Relaxed structures: Ta2NbN3

The amount of Ti in Ta2NbN3 was varied, by putting it in place of one Nb atom in cells of 36 and 24 atoms. In each cell the atoms and the lattice relaxed.

Ti substituting for Nb in Ta2NbN3 (P-6), 16.7% Ti, relaxed in PBEsol (VASP):
{"group": "R3", "cell": {"a": 8.969, "c": 17.334}, "sites": [["N", "9b", 0.0709, 0.2024, 0.9993], ["N", "9b", 0.071, 0.2024, 0.834], ["N", "9b", 0.072, 0.2037, 0.1665], ["N", "9b", 0.0721, 0.2039, 0.3333], ["N", "9b", 0.0724, 0.2039, 0.6668], ["N", "9b", 0.0724, 0.204, 0.5001], ["Nb", "3a", 0, 0, 0.0819], ["Nb", "3a", 0, 0, 0.2497], ["Nb", "3a", 0, 0, 0.4167], ["Nb", "3a", 0, 0, 0.5836], ["Nb", "3a", 0, 0, 0.7513], ["Ta", "9b", 0.0001, 0.3319, 0.9167], ["Ta", "9b", 0.0003, 0.6677, 0.9998], ["Ta", "9b", 0.0005, 0.6661, 0.5003], ["Ta", "9b", 0.0006, 0.3335, 0.75], ["Ti", "3a", 0, 0, 0.9166]]}

Ti substituting for Nb in Ta2NbN3 (P-6), 25% Ti, relaxed in PBEsol (VASP):
{"group": "P-6", "cell": {"a": 5.176, "c": 11.534}, "sites": [["N", "6l", 0.0594, 0.3354, 0.3747], ["N", "6l", 0.0598, 0.3338, 0.1237], ["Nb", "1b", 0, 0, 0.5], ["Nb", "2g", 0, 0, 0.2478], ["Ta", "1c", "1/3", "2/3", 0], ["Ta", "1d", "1/3", "2/3", 0.5], ["Ta", "2h", "1/3", "2/3", 0.2485], ["Ta", "2i", "2/3", "1/3", 0.124], ["Ta", "2i", "2/3", "1/3", 0.3748], ["Ti", "1a", 0, 0, 0]]}
